Relaxed structures: SrRh2As2

In SrRh2As2, one As atom in 10 was replaced by Sn, Sb or Pb. All runs used one cell of 25 atoms, in which the atoms and the lattice relaxed.

SrRh2As2 (I4/mmm), relaxed in r2SCAN:
{"group": "I4/mmm", "cell": {"a": 4.044, "c": 12.194}, "sites": [["As", "4e", 0, 0, 0.363], ["Rh", "4d", 0, 0.5, 0.25], ["Sr", "2a", 0, 0, 0]]}

SrRh2As2 (I4/mmm), relaxed in PBEsol:
{"group": "I4/mmm", "cell": {"a": 4.022, "c": 11.926}, "sites": [["As", "4e", 0, 0, 0.3657], ["Rh", "4d", 0, 0.5, 0.25], ["Sr", "2a", 0, 0, 0]]}

SrRh2As2 (I4/mmm), relaxed in r2SCAN+rVV10:
{"group": "I4/mmm", "cell": {"a": 4.025, "c": 12.112}, "sites": [["As", "4e", 0, 0, 0.3642], ["Rh", "4d", 0, 0.5, 0.25], ["Sr", "2a", 0, 0, 0]]}

SrRh2As2 (I4/mmm), relaxed in HSE06:
{"group": "I4/mmm", "cell": {"a": 4.007, "c": 12.226}, "sites": [["As", "4e", 0, 0, 0.3631], ["Rh", "4d", 0, 0.5, 0.25], ["Sr", "2a", 0, 0, 0]]}

SrRh2As2 (I4/mmm), relaxed in HSE12s:
{"group": "I4/mmm", "cell": {"a": 3.997, "c": 12.212}, "sites": [["As", "4e", 0, 0, 0.3625], ["Rh", "4d", 0, 0.5, 0.25], ["Sr", "2a", 0, 0, 0]]}

Sn substituting for As in SrRh2As2 (I4/mmm), 1 in 10, relaxed in r2SCAN:
{"group": "I4", "cell": {"a": 9.107, "c": 12.198}, "sites": [["As", "2a", 0, 0, 0.1648], ["As", "8c", 0.1006, 0.6984, 0.6622], ["As", "8c", 0.1014, 0.701, 0.9385], ["Rh", "4b", 0, 0.5, 0.0486], ["Rh", "8c", 0.0978, 0.1993, 0.0505], ["Rh", "8c", 0.103, 0.2048, 0.5553], ["Sn", "2a", 0, 0, 0.4262], ["Sr", "2a", 0, 0, 0.8003], ["Sr", "8c", 0.103, 0.6914, 0.2964]]}

Sn substituting for As in SrRh2As2 (I4/mmm), 1 in 10, relaxed in PBEsol:
{"group": "I4", "cell": {"a": 9.059, "c": 11.914}, "sites": [["As", "2a", 0, 0, 0.1678], ["As", "8c", 0.1006, 0.6979, 0.6649], ["As", "8c", 0.102, 0.7011, 0.9357], ["Rh", "4b", 0, 0.5, 0.0481], ["Rh", "8c", 0.0977, 0.1994, 0.0506], ["Rh", "8c", 0.1029, 0.2044, 0.5555], ["Sn", "2a", 0, 0, 0.4226], ["Sr", "2a", 0, 0, 0.8004], ["Sr", "8c", 0.1031, 0.6913, 0.2966]]}

Sn substituting for As in SrRh2As2 (I4/mmm), 1 in 10, relaxed in r2SCAN+rVV10:
{"group": "I4", "cell": {"a": 9.07, "c": 12.094}, "sites": [["As", "2a", 0, 0, 0.1667], ["As", "8c", 0.1006, 0.6984, 0.6632], ["As", "8c", 0.1015, 0.7012, 0.9374], ["Rh", "4b", 0, 0.5, 0.0483], ["Rh", "8c", 0.0978, 0.1992, 0.0507], ["Rh", "8c", 0.1029, 0.2045, 0.5551], ["Sn", "2a", 0, 0, 0.4246], ["Sr", "2a", 0, 0, 0.8002], ["Sr", "8c", 0.1032, 0.6912, 0.2966]]}

Sn substituting for As in SrRh2As2 (I4/mmm), 1 in 10, relaxed in HSE06:
{"group": "I4", "cell": {"a": 9.038, "c": 12.185}, "sites": [["As", "2a", 0, 0, 0.1659], ["As", "8c", 0.1004, 0.6986, 0.6621], ["As", "8c", 0.1015, 0.7009, 0.9387], ["Rh", "4b", 0, 0.5, 0.0487], ["Rh", "8c", 0.0979, 0.1991, 0.0509], ["Rh", "8c", 0.1029, 0.2043, 0.5549], ["Sn", "2a", 0, 0, 0.4245], ["Sr", "2a", 0, 0, 0.8004], ["Sr", "8c", 0.1032, 0.6907, 0.2962]]}

Sn substituting for As in SrRh2As2 (I4/mmm), 1 in 10, relaxed in HSE12s:
{"group": "I4", "cell": {"a": 9.017, "c": 12.167}, "sites": [["As", "2a", 0, 0, 0.1659], ["As", "8c", 0.1004, 0.6987, 0.6614], ["As", "8c", 0.1014, 0.7011, 0.9394], ["Rh", "4b", 0, 0.5, 0.0487], ["Rh", "8c", 0.0979, 0.1991, 0.0512], ["Rh", "8c", 0.103, 0.2044, 0.5547], ["Sn", "2a", 0, 0, 0.4246], ["Sr", "2a", 0, 0, 0.8005], ["Sr", "8c", 0.1033, 0.6904, 0.2962]]}

Sb substituting for As in SrRh2As2 (I4/mmm), 1 in 10, relaxed in r2SCAN:
{"group": "I4", "cell": {"a": 9.094, "c": 12.26}, "sites": [["As", "2a", 0, 0, 0.1618], ["As", "8c", 0.1015, 0.6999, 0.9388], ["As", "8c", 0.1017, 0.6971, 0.6625], ["Rh", "4b", 0, 0.5, 0.0492], ["Rh", "8c", 0.0986, 0.1996, 0.0489], ["Rh", "8c", 0.1018, 0.2035, 0.5563], ["Sb", "2a", 0, 0, 0.426], ["Sr", "2a", 0, 0, 0.7998], ["Sr", "8c", 0.1032, 0.6926, 0.297]]}

Sb substituting for As in SrRh2As2 (I4/mmm), 1 in 10, relaxed in PBEsol:
{"group": "I4", "cell": {"a": 9.041, "c": 12.001}, "sites": [["As", "2a", 0, 0, 0.1639], ["As", "8c", 0.1019, 0.6966, 0.6652], ["As", "8c", 0.102, 0.6997, 0.936], ["Rh", "4b", 0, 0.5, 0.0489], ["Rh", "8c", 0.0985, 0.1997, 0.0486], ["Rh", "8c", 0.1017, 0.2034, 0.5567], ["Sb", "2a", 0, 0, 0.4237], ["Sr", "2a", 0, 0, 0.7999], ["Sr", "8c", 0.103, 0.6926, 0.2971]]}

Sb substituting for As in SrRh2As2 (I4/mmm), 1 in 10, relaxed in r2SCAN+rVV10:
{"group": "I4", "cell": {"a": 9.054, "c": 12.172}, "sites": [["As", "2a", 0, 0, 0.1631], ["As", "8c", 0.1016, 0.6999, 0.9375], ["As", "8c", 0.1018, 0.6968, 0.6636], ["Rh", "4b", 0, 0.5, 0.0489], ["Rh", "8c", 0.0986, 0.1996, 0.0489], ["Rh", "8c", 0.1018, 0.2034, 0.5564], ["Sb", "2a", 0, 0, 0.425], ["Sr", "2a", 0, 0, 0.7997], ["Sr", "8c", 0.1031, 0.6924, 0.2971]]}

Sb substituting for As in SrRh2As2 (I4/mmm), 1 in 10, relaxed in HSE06:
{"group": "I4", "cell": {"a": 9.007, "c": 12.304}, "sites": [["As", "2a", 0, 0, 0.1623], ["As", "8c", 0.1015, 0.6998, 0.9388], ["As", "8c", 0.1019, 0.697, 0.6627], ["Rh", "4b", 0, 0.5, 0.0494], ["Rh", "8c", 0.0988, 0.1994, 0.0491], ["Rh", "8c", 0.1016, 0.2031, 0.556], ["Sb", "2a", 0, 0, 0.4251], ["Sr", "2a", 0, 0, 0.7999], ["Sr", "8c", 0.1031, 0.6923, 0.2968]]}

Sb substituting for As in SrRh2As2 (I4/mmm), 1 in 10, relaxed in HSE12s:
{"group": "I4", "cell": {"a": 8.983, "c": 12.291}, "sites": [["As", "2a", 0, 0, 0.1619], ["As", "8c", 0.1016, 0.6971, 0.662], ["As", "8c", 0.1016, 0.7, 0.9396], ["Rh", "4b", 0, 0.5, 0.0492], ["Rh", "8c", 0.0987, 0.1995, 0.0494], ["Rh", "8c", 0.1017, 0.203, 0.5559], ["Sb", "2a", 0, 0, 0.4253], ["Sr", "2a", 0, 0, 0.8], ["Sr", "8c", 0.1031, 0.6921, 0.2967]]}

Pb substituting for As in SrRh2As2 (I4/mmm), 1 in 10, relaxed in r2SCAN:
{"group": "I4", "cell": {"a": 9.104, "c": 12.29}, "sites": [["As", "2a", 0, 0, 0.1602], ["As", "8c", 0.1016, 0.6964, 0.6628], ["As", "8c", 0.1038, 0.6995, 0.9391], ["Pb", "2a", 0, 0, 0.4213], ["Rh", "4b", 0, 0.5, 0.0483], ["Rh", "8c", 0.0974, 0.2001, 0.0485], ["Rh", "8c", 0.1032, 0.2055, 0.5596], ["Sr", "2a", 0, 0, 0.8015], ["Sr", "8c", 0.1038, 0.6897, 0.2951]]}

Pb substituting for As in SrRh2As2 (I4/mmm), 1 in 10, relaxed in PBEsol:
{"group": "I4", "cell": {"a": 9.051, "c": 12.037}, "sites": [["As", "2a", 0, 0, 0.1618], ["As", "8c", 0.1019, 0.6955, 0.6655], ["As", "8c", 0.1046, 0.6991, 0.9363], ["Pb", "2a", 0, 0, 0.4189], ["Rh", "4b", 0, 0.5, 0.0478], ["Rh", "8c", 0.0974, 0.2003, 0.048], ["Rh", "8c", 0.1031, 0.2051, 0.5604], ["Sr", "2a", 0, 0, 0.8016], ["Sr", "8c", 0.1037, 0.6899, 0.2954]]}

Pb substituting for As in SrRh2As2 (I4/mmm), 1 in 10, relaxed in r2SCAN+rVV10:
{"group": "I4", "cell": {"a": 9.065, "c": 12.196}, "sites": [["As", "2a", 0, 0, 0.1614], ["As", "8c", 0.1016, 0.6962, 0.6639], ["As", "8c", 0.104, 0.6995, 0.9378], ["Pb", "2a", 0, 0, 0.4203], ["Rh", "4b", 0, 0.5, 0.0479], ["Rh", "8c", 0.0974, 0.2001, 0.0484], ["Rh", "8c", 0.1032, 0.2052, 0.5597], ["Sr", "2a", 0, 0, 0.8014], ["Sr", "8c", 0.1037, 0.6899, 0.2955]]}

Pb substituting for As in SrRh2As2 (I4/mmm), 1 in 10, relaxed in HSE06:
{"group": "I4", "cell": {"a": 9.041, "c": 12.276}, "sites": [["As", "2a", 0, 0, 0.1611], ["As", "8c", 0.1016, 0.6967, 0.6627], ["As", "8c", 0.1037, 0.6993, 0.9394], ["Pb", "2a", 0, 0, 0.4199], ["Rh", "4b", 0, 0.5, 0.0486], ["Rh", "8c", 0.0976, 0.1999, 0.0489], ["Rh", "8c", 0.1031, 0.2051, 0.5591], ["Sr", "2a", 0, 0, 0.8015], ["Sr", "8c", 0.1039, 0.6891, 0.295]]}

Pb substituting for As in SrRh2As2 (I4/mmm), 1 in 10, relaxed in HSE12s:
{"group": "I4", "cell": {"a": 9.019, "c": 12.258}, "sites": [["As", "2a", 0, 0, 0.1611], ["As", "8c", 0.1014, 0.6968, 0.6619], ["As", "8c", 0.1037, 0.6995, 0.9401], ["Pb", "2a", 0, 0, 0.4201], ["Rh", "4b", 0, 0.5, 0.0485], ["Rh", "8c", 0.0975, 0.1998, 0.0492], ["Rh", "8c", 0.1033, 0.2051, 0.559], ["Sr", "2a", 0, 0, 0.8017], ["Sr", "8c", 0.104, 0.6888, 0.2948]]}
